Relaxed structures: Sc5Hf3N8

In Sc5Hf3N8, one N atom in 16 (next to 2 Hf and 4 Sc) was replaced by C, F or Cl. All runs used one cell of 32 atoms, in which the atoms and the lattice relaxed.

C substituting for N (next to 2 Hf and 4 Sc) in Sc5Hf3N8 (R-3m), 1 in 16, relaxed in r2SCAN:
32
Lattice="-6.3863 -0.0001 0.0002 -3.1932 -5.5309 0 -0.0003 3.6874 10.427" pbc="T T T"
Hf -7.982 -2.766 0
Sc -6.384 -0.002 0.003
N -6.395 -3.682 1.29
N -3.183 -3.664 1.296
N -4.779 -0.928 1.309
N -1.611 -0.942 1.296
Sc -7.984 -4.609 2.605
Sc -6.387 -1.843 2.605
Sc -3.197 -1.841 2.601
Sc -1.597 0.922 2.606
N -7.998 -2.757 3.934
N -4.776 -2.756 3.934
N -6.387 0 3.937
N -3.195 -0.017 3.934
Sc -6.388 -3.686 5.213
Hf -4.791 -0.921 5.215
Hf -1.597 -0.921 5.214
Hf -0.001 1.844 5.214
N -6.395 -1.831 6.476
N -3.187 -1.847 6.476
N -4.805 0.923 6.476
N -1.581 0.913 6.469
Sc -6.386 0 7.825
Sc -3.195 -0.001 7.825
Sc -4.791 2.766 7.823
Sc -1.597 2.767 7.825
C -4.802 -0.915 9.145
N -7.969 -0.912 9.151
N -6.388 1.826 9.151
N -3.193 1.843 9.154
Hf -6.374 -1.837 10.417
Hf -4.79 0.908 10.417

C substituting for N (next to 2 Hf and 4 Sc) in Sc5Hf3N8 (R-3m), 1 in 16, relaxed in PBEsol:
32
Lattice="-6.3448 -0.0002 0.0003 -3.1725 -5.495 0 -0.0004 3.6636 10.3568" pbc="T T T"
Hf -1.586 -2.748 0
Sc -6.341 -0.002 0.003
N -6.353 -3.659 1.286
N -3.163 -3.644 1.29
N -4.75 -0.921 1.303
N -1.599 -0.934 1.29
Sc -7.932 -4.578 2.588
Sc -6.346 -1.831 2.588
Sc -3.176 -1.83 2.585
Sc -1.586 0.916 2.588
N -7.944 -2.74 3.903
N -4.748 -2.74 3.903
N -6.345 0 3.904
N -3.174 -0.013 3.903
Sc -6.347 -3.662 5.178
Hf -4.76 -0.915 5.181
Hf -1.587 -0.916 5.178
Hf -0.001 1.832 5.178
N -6.353 -1.822 6.439
N -3.167 -1.835 6.44
N -4.771 0.918 6.439
N -1.573 0.908 6.432
Sc -6.346 0 7.771
Sc -3.172 0.001 7.77
Sc -4.76 2.748 7.77
Sc -1.587 2.746 7.77
N -7.92 -0.908 9.084
C -4.768 -0.911 9.079
N -6.346 1.817 9.084
N -3.172 1.831 9.086
Hf -6.336 -1.826 10.349
Hf -4.759 0.905 10.349

F substituting for N (next to 2 Hf and 4 Sc) in Sc5Hf3N8 (R-3m), 1 in 16, relaxed in r2SCAN:
32
Lattice="-6.3827 -0.007 0.0056 -3.1974 -5.5381 0 -0.0051 3.695 10.4199" pbc="T T T"
Hf -4.787 -2.661 0.079
Hf -3.286 -0.062 0.079
Sc -6.331 -0.037 0.056
N -6.378 -3.702 1.267
N -3.216 -3.682 1.267
N -4.791 -0.926 1.318
N -1.617 -0.912 1.267
Sc -7.987 -4.614 2.62
Sc -4.799 -4.614 2.597
Sc -6.393 -1.853 2.62
Sc -3.185 -1.853 2.625
N -7.996 -2.767 3.935
N -4.778 -2.763 3.935
N -6.387 -0.005 3.94
N -3.194 -0.018 3.935
Hf -9.576 -3.696 5.204
Sc -6.395 -3.692 5.198
Hf -7.982 -0.935 5.204
Hf -4.789 -0.927 5.22
N -6.375 -1.827 6.509
N -3.207 -1.841 6.501
N -4.803 0.896 6.509
N -1.585 0.915 6.483
Sc -6.45 0.032 7.762
Sc -3.116 0.051 7.75
Sc -1.602 2.673 7.75
Sc -4.788 2.764 7.833
N -7.974 -0.918 9.144
F -4.783 -0.931 9.096
N -6.389 1.826 9.144
N -3.196 1.845 9.137
Hf -1.608 0.928 10.407

F substituting for N (next to 2 Hf and 4 Sc) in Sc5Hf3N8 (R-3m), 1 in 16, relaxed in PBEsol:
32
Lattice="-6.342 -0.0056 0.0051 -3.1759 -5.5008 0 -0.005 3.6701 10.3533" pbc="T T T"
Hf -4.759 -2.651 0.076
Hf -3.259 -0.054 0.076
Sc -6.291 -0.035 0.056
N -6.338 -3.675 1.268
N -3.193 -3.659 1.264
N -4.76 -0.919 1.308
N -1.604 -0.906 1.264
Sc -7.935 -4.581 2.604
Sc -4.766 -4.583 2.583
Sc -6.352 -1.839 2.604
Sc -3.164 -1.84 2.609
N -7.941 -2.749 3.904
N -4.75 -2.746 3.904
N -6.345 -0.004 3.907
N -3.173 -0.014 3.904
Hf -9.514 -3.67 5.169
Sc -6.353 -3.667 5.165
Hf -7.931 -0.928 5.169
Hf -4.758 -0.92 5.185
N -1.577 0.911 6.446
N -6.334 -1.817 6.472
N -3.185 -1.828 6.466
N -4.769 0.894 6.472
Sc -6.407 0.032 7.713
Sc -3.097 0.049 7.7
Sc -1.591 2.658 7.7
Sc -4.757 2.747 7.781
F -4.748 -0.926 9.032
N -7.926 -0.913 9.082
N -6.348 1.82 9.082
N -3.178 1.835 9.077
Hf -1.597 0.922 10.342

Cl substituting for N (next to 2 Hf and 4 Sc) in Sc5Hf3N8 (R-3m), 1 in 16, relaxed in r2SCAN:
32
Lattice="-6.4253 -0.0046 0.0073 -3.2166 -5.5714 0 -0.0092 3.7196 10.5137" pbc="T T T"
Hf -4.824 -2.659 0.12
Sc -6.334 -0.057 0.123
Hf -3.326 -0.064 0.12
N -6.437 -3.712 1.312
N -3.224 -3.693 1.306
N -1.631 -0.933 1.306
N -4.819 -0.932 1.388
Sc -4.83 -4.64 2.632
Sc -8.038 -4.632 2.657
Sc -6.441 -1.866 2.657
Sc -3.204 -1.864 2.659
N -8.051 -2.78 3.973
N -4.809 -2.776 3.972
N -6.429 -0.002 3.979
N -3.217 -0.019 3.972
Hf -9.634 -3.711 5.237
Sc -6.443 -3.709 5.231
Hf -8.036 -0.944 5.237
Hf -4.823 -0.93 5.259
N -3.217 -1.857 6.526
N -6.431 -1.84 6.538
N -4.839 0.918 6.538
N -1.598 0.922 6.481
Sc -6.537 0.06 7.787
Sc -3.101 0.076 7.768
Sc -1.616 2.647 7.768
Sc -4.826 2.786 7.906
N -8.028 -0.916 9.237
Cl -4.805 -0.94 9.161
N -6.438 1.839 9.237
N -3.224 1.861 9.234
Hf -1.623 0.937 10.509

Cl substituting for N (next to 2 Hf and 4 Sc) in Sc5Hf3N8 (R-3m), 1 in 16, relaxed in PBEsol:
32
Lattice="-6.3818 -0.004 0.0072 -3.1944 -5.5328 0 -0.0094 3.6939 10.4426" pbc="T T T"
Hf -4.793 -2.648 0.117
Sc -6.295 -0.054 0.121
Hf -3.297 -0.057 0.117
N -6.394 -3.686 1.31
N -3.201 -3.67 1.301
N -1.617 -0.925 1.301
N -4.787 -0.925 1.379
Sc -7.984 -4.599 2.64
Sc -4.797 -4.608 2.617
Sc -6.398 -1.852 2.64
Sc -3.183 -1.851 2.641
N -7.993 -2.762 3.94
N -4.779 -2.758 3.94
N -6.385 -0.002 3.945
N -3.196 -0.015 3.94
Hf -9.568 -3.685 5.201
Sc -6.398 -3.683 5.195
Hf -7.981 -0.937 5.201
Hf -4.79 -0.923 5.223
N -1.589 0.918 6.441
N -6.387 -1.83 6.5
N -3.195 -1.844 6.49
N -4.803 0.914 6.5
Sc -6.49 0.058 7.736
Sc -3.082 0.074 7.716
Sc -1.606 2.632 7.716
Sc -4.793 2.767 7.849
Cl -4.77 -0.935 9.094
N -7.977 -0.911 9.17
N -6.394 1.831 9.17
N -3.204 1.85 9.167
Hf -1.613 0.931 10.439
